Relaxed structures: TlCl

In TlCl, every Cl atom was replaced by Br or I. Each began in the structure of TlCl, and the atoms and the lattice relaxed within its symmetry.

TlCl (Fm-3m), relaxed in PBEsol (Quantum ESPRESSO):
{"group": "Fm-3m", "cell": {"a": 6.321}, "sites": [["Cl", "4b", 0, 0, 0.5], ["Tl", "4a", 0, 0, 0]]}

TlCl (Fm-3m), relaxed in LDA (CP2K):
{"group": "Fm-3m", "cell": {"a": 6.229}, "sites": [["Cl", "4b", 0, 0, 0.5], ["Tl", "4a", 0, 0, 0]]}

TlBr (Fm-3m), relaxed in PBEsol (Quantum ESPRESSO):
{"group": "Fm-3m", "cell": {"a": 6.548}, "sites": [["Br", "4b", 0, 0, 0.5], ["Tl", "4a", 0, 0, 0]]}

TlBr (Fm-3m), relaxed in LDA (CP2K):
{"group": "Fm-3m", "cell": {"a": 6.472}, "sites": [["Br", "4b", 0, 0, 0.5], ["Tl", "4a", 0, 0, 0]]}

TlI (Fm-3m), relaxed in LDA (CP2K):
{"group": "Fm-3m", "cell": {"a": 6.793}, "sites": [["I", "4b", 0, 0, 0.5], ["Tl", "4a", 0, 0, 0]]}

TlBr (Fm-3m), held on the lattice of TlCl, relaxed in PBEsol (Quantum ESPRESSO):
{"group": "Fm-3m", "cell": {"a": 6.32}, "sites": [["Br", "4b", 0, 0, 0.5], ["Tl", "4a", 0, 0, 0]]}

TlBr (Fm-3m), held on the lattice of TlCl, relaxed in LDA (CP2K):
{"group": "Fm-3m", "cell": {"a": 6.23}, "sites": [["Br", "4b", 0, 0, 0.5], ["Tl", "4a", 0, 0, 0]]}
